LaIBr (P21/m)

This crystal was modelled from ScIBr (P21/m) by replacing Sc by La.

rVV10: plane-wave DFT (our DFT code), gave the structure
HSE06+D3(BJ): hybrid DFT (our DFT code), relaxed for itself
r2SCAN+D3(BJ): meta-GGA DFT (VASP), relaxed for itself

Computing times, on virtual CPUs of a shared AMD EPYC server
Method | k-points | One run
rVV10 (our DFT code) | 5×9×5 | 66 s on 1 CPU
TM (VASP) | 5×9×5 | not given
r2SCAN+D3(BJ) (VASP) | 5×9×5 | not given
HISS (our DFT code) | 3×5×3 | 4.4 min on 2 CPUs
HSE06+D3(BJ) (our DFT code) | 4×7×4 | 2.2 min on 12 CPUs
One run is the wall time to compute the 6-atom cell from scratch, at fixed geometry with those k-points, plus any analysis of its bands, orbitals and charges, which differs between methods.

The formation energy's elemental references include the Br2 molecule and the I2 molecule. HSE06+D3(BJ) (our DFT code): In tests on layered crystals, this functional made a layer's own lattice about 1% too small, and put the layers about 3% too close. HSE06+D3(BJ) tends to make a metal's bands too wide and its moments too large, so a GGA is often nearer to measurement. The density of states is a broadened average over interpolated bands, and can be 20% or more from the value at the Fermi level itself. The geometry comes from the rVV10 functional, which tends to make lattice constants too large, by up to about 3%.

data_LaIBr
_symmetry_space_group_name_H-M 'P21/m'
_symmetry_Int_Tables_number 11
_cell_length_a 7.187
_cell_length_b 4.241
_cell_length_c 7.308
_cell_angle_alpha 90
_cell_angle_beta 90.65
_cell_angle_gamma 90
loop_
_atom_site_label
_atom_site_fract_x
_atom_site_fract_y
_atom_site_fract_z
La1 0.0075 0.75 0.7336
Br1 0.275 0.25 0.5842
I1 0.2858 0.75 0.0907

Method | Formation energy (eV/atom) | Volume per atom (Å³) | Density of states at E_F (states/eV per atom)
rVV10 | −1.868 | 37.12 | 0.75
HSE06+D3(BJ) | −1.999 | 34.23 | 0.48
r2SCAN+D3(BJ) | −2.006 | 36.95 | 0.67

It has no band gap in rVV10, and the states at the Fermi level are mainly La d. It has none in HSE06+D3(BJ) either.